Tetragonal SrHgBiF from first principles

This crystal was derived from SrZnBiF (P4/nmm) by replacing Zn by Hg.

Method
The geometry is from PBEsol (our DFT code, 420 eV cutoff) under symmetry constraints. Values from the hybrid HSE06 (our DFT code), the machine-learned potential SevenNet-0 and r2SCAN (our DFT code) follow a separate relaxation.

Computing times, on virtual CPUs of a shared Intel Xeon server
Method | k-points | One run
PBEsol (our DFT code) | 8×8×4 | 2 min on 1 CPU
r2SCAN (our DFT code) | 8×8×4 | 3.9 min on 1 CPU
MGGAC (VASP) | 8×8×4 | not given
HSE06 (our DFT code) | 8×8×4 | 4.3 min on 8 CPUs
SevenNet-0 | n/a | under 1 s on 1 CPU
One run is the wall time to compute the 8-atom cell from scratch, at fixed geometry with those k-points, plus any analysis of its bands, orbitals and charges, which differs between methods.

PBEsol: This metal's shear constants change too much with the k-mesh or smearing to give. HSE06 tends to make a metal's bands too wide and its moments too large, so a GGA is often nearer to measurement. The density of states is a broadened average over interpolated bands, and can be 20% or more from the value at the Fermi level itself.

Structure
The crystal is tetragonal (P4/nmm). Its primitive cell in POSCAR format:
SrHgBiF
1.0
0 3.2207 -3.2207
0 3.2207 3.2207
9.3087 0 0
F Hg Sr Bi
2 2 2 2
Direct
0 0 0.5
0.5 0.5 0.5
0 0 0
0.5 0.5 0
0.5 0 0.374
0 0.5 0.626
0.5 0 0.7936
0 0.5 0.2064

Stability
At 0 K, PBEsol finds it unstable against strain.

Properties
Method | Formation energy (eV/atom) | Volume per atom (Å³) | Density of states at E_F (states/eV per atom) | Highest phonon at Γ (cm⁻¹)
PBEsol | −1.616 | 24.14 | 0.14 | 200
HSE06 | −1.678 | 25.03 | 0.09 | n/a
SevenNet-0 | −1.579 | 26.10 | n/a | 216
r2SCAN | −1.740 | 24.93 | 0.13 | 207

It has no band gap in PBEsol. It has none in HSE06 either.